Relaxed structures: Zr2AsN2

In Zr2AsN2 at 2 GPa, every As atom was replaced by In or Sb. Each began in the structure of Zr2AsN2, and the atoms and the lattice relaxed at 2 GPa within its symmetry.

Zr2AsN2 (I4/mmm), at 2 GPa, relaxed in LAK (VASP):
{"group": "I4/mmm", "cell": {"a": 3.687, "c": 12.267}, "sites": [["As", "2a", 0, 0, 0], ["N", "4d", 0, 0.5, 0.25], ["Zr", "4e", 0, 0, 0.3338]]}

Zr2AsN2 (I4/mmm), at 2 GPa, relaxed in LDA (CP2K):
{"group": "I4/mmm", "cell": {"a": 3.592, "c": 11.817}, "sites": [["As", "2a", 0, 0, 0], ["N", "4d", 0, 0.5, 0.25], ["Zr", "4e", 0, 0, 0.338]]}

Zr2InN2 (I4/mmm), at 2 GPa, relaxed in r2SCAN (our DFT code):
{"group": "I4/mmm", "cell": {"a": 3.903, "c": 10.703}, "sites": [["In", "2a", 0, 0, 0], ["N", "4d", 0, 0.5, 0.25], ["Zr", "4e", 0, 0, 0.3334]]}

Zr2InN2 (I4/mmm), at 2 GPa, relaxed in PBEsol (VASP):
{"group": "I4/mmm", "cell": {"a": 3.889, "c": 10.469}, "sites": [["In", "2a", 0, 0, 0], ["N", "4d", 0, 0.5, 0.25], ["Zr", "4e", 0, 0, 0.334]]}

Zr2InN2 (I4/mmm), at 2 GPa, relaxed in LDA (CP2K):
{"group": "I4/mmm", "cell": {"a": 3.859, "c": 10.375}, "sites": [["In", "2a", 0, 0, 0], ["N", "4d", 0, 0.5, 0.25], ["Zr", "4e", 0, 0, 0.3345]]}

Zr2SbN2 (I4/mmm), at 2 GPa, relaxed in r2SCAN (our DFT code):
{"group": "I4/mmm", "cell": {"a": 3.719, "c": 12.659}, "sites": [["N", "4d", 0, 0.5, 0.25], ["Sb", "2a", 0, 0, 0], ["Zr", "4e", 0, 0, 0.3282]]}

Zr2SbN2 (I4/mmm), at 2 GPa, relaxed in PBEsol (VASP):
{"group": "I4/mmm", "cell": {"a": 3.693, "c": 12.45}, "sites": [["N", "4d", 0, 0.5, 0.25], ["Sb", "2a", 0, 0, 0], ["Zr", "4e", 0, 0, 0.3298]]}

Zr2SbN2 (I4/mmm), at 2 GPa, relaxed in LAK (VASP):
{"group": "I4/mmm", "cell": {"a": 3.751, "c": 12.868}, "sites": [["N", "4d", 0, 0.5, 0.25], ["Sb", "2a", 0, 0, 0], ["Zr", "4e", 0, 0, 0.3271]]}

Zr2SbN2 (I4/mmm), at 2 GPa, relaxed in LDA (CP2K):
{"group": "I4/mmm", "cell": {"a": 3.667, "c": 12.369}, "sites": [["N", "4d", 0, 0.5, 0.25], ["Sb", "2a", 0, 0, 0], ["Zr", "4e", 0, 0, 0.3299]]}
